Relaxed structures: Cd4SSe3

The amount of Au in Cd4SSe3 was varied, by putting it in place of one Cd atom (site 3 of 4) in cells of 32 and 8 atoms. In each cell the atoms and the lattice relaxed.

Au substituting for Cd (site 3 of 4) in Cd4SSe3 (R3m), 6.25% Au, spin-polarized, relaxed in PBEsol (VASP):
{"group": "R3m", "cell": {"a": 8.471, "c": 41.901}, "sites": [["Au", "3a", 0, 0, 0.5058], ["Cd", "3a", 0, 0, 0.0001], ["Cd", "3a", 0, 0, 0.2471], ["Cd", "3a", 0, 0, 0.7506], ["Cd", "9b", 0.1667, 0.3335, 0.3324], ["Cd", "9b", 0.1668, 0.3336, 0.5806], ["Cd", "9b", 0.1673, 0.3346, 0.085], ["Cd", "9b", 0.1679, 0.3358, 0.8353], ["S", "3a", 0, 0, 0.5634], ["S", "9b", 0.1667, 0.3333, 0.8956], ["Se", "3a", 0, 0, 0.0629], ["Se", "3a", 0, 0, 0.3101], ["Se", "3a", 0, 0, 0.8134], ["Se", "9b", 0.0008, 0.5004, 0.0619], ["Se", "9b", 0.1673, 0.3347, 0.6437], ["Se", "9b", 0.1726, 0.3452, 0.1476]]}

Au substituting for Cd (site 3 of 4) in Cd4SSe3 (R3m), 25% Au, relaxed in PBEsol (VASP):
8
Lattice="-4.2061 0 0 2.103 -3.6426 0 2.103 1.2142 13.7969" pbc="T T T"
Se 0 0 2.612
Cd 0 -2.428 3.576
Se 0 -2.428 6.207
Au 2.103 -1.214 6.943
S 2.103 -1.214 9.42
Cd 0 0 10.174
Se 0 0 12.825
Cd 0 -2.428 13.779
